Computed properties of Ta2RuRh (Pmmm)

Ta2RuRh was modelled from W2RuRh (Pmmm; itself made from NbRu by substitution) by replacing W by Ta.

We optimised the atoms and lattice with plane-wave r2SCAN in our DFT code, keeping the symmetry. For comparison we relaxed it with PBEsol (our DFT code).

Computing times, on virtual CPUs of a shared Intel Xeon (Granite Rapids) server
Method | k-points | One run
r2SCAN (our DFT code) | 15×11×7 | 1.9 min on 1 CPU
r2SCAN (VASP) | 15×11×7 | not given
PBEsol (our DFT code) | 15×11×7 | 79 s on 1 CPU
rSCAN (VASP) | 15×11×7 | not given
One run is the wall time to compute the 4-atom cell from scratch, at fixed geometry with those k-points, plus any analysis of its bands, orbitals and charges, which differs between methods.

A machine-learned potential finds that this structure, once disturbed, distorts and gains at least 57 meV per atom. The plasma energy is the unscreened one, from the bands' slopes on the Fermi surface, which was sampled on a fine grid of its own, and not on the k-mesh. It is not the plasmon's energy, which is shifted by transitions between bands. Among metals that have been measured, Drude fits to optical data mostly come within 10% of such values for simple and noble metals. They are up to about 40% lower for transition metals and their compounds, and lower still for strongly correlated ones. The mean over directions is a root mean square. Spin-orbit coupling can matter with Ta: in tests on metals with 5d elements, it lowered the plasma energy by 5% typically and 17% at most. The product ρλ of resistivity and mean free path follows from the Fermi surface alone, which was sampled on a fine grid of its own, and not on the k-mesh. It assumes one mean free path λ for all electrons, and gives neither ρ nor λ by itself. The smaller it is, the less resistivity a thin film's or wire's surfaces add. As a guide to real films it is rough: among metals that have been measured, fits to resistivity against thickness match it for some, and are larger for most, at times tenfold. The mean over directions is a harmonic one. Spin-orbit coupling can matter with Ta: in tests on W and Pt, it raised ρλ by 10 to 25%.

Orthorhombic, Pmmm (No. 47), with a = 2.963 Å, b = 3.619 Å, c = 5.868 Å
Ru 1f (1/2, 1/2, 0)
Rh 1h (1/2, 1/2, 1/2)
Ta 2q (0, 0, 0.246)

At 0 K, PBEsol finds no imaginary vibration at the zone centre, though the machine-learned potential PET-OMat-S finds it unstable, with imaginary vibration in a supercell of 64 atoms (down to 126i cm⁻¹).

Property | r2SCAN | PBEsol
Formation energy (eV/atom) | −0.381 | −0.346
Volume per atom (Å³) | 15.73 | 15.49
Drude plasma energy (mean over directions), in eV | 6.53 | 6.59
Resistivity times mean free path, ρλ (mean over directions), in 10⁻¹⁶ Ω m² | 6.65 | 6.37

It has no band gap in r2SCAN.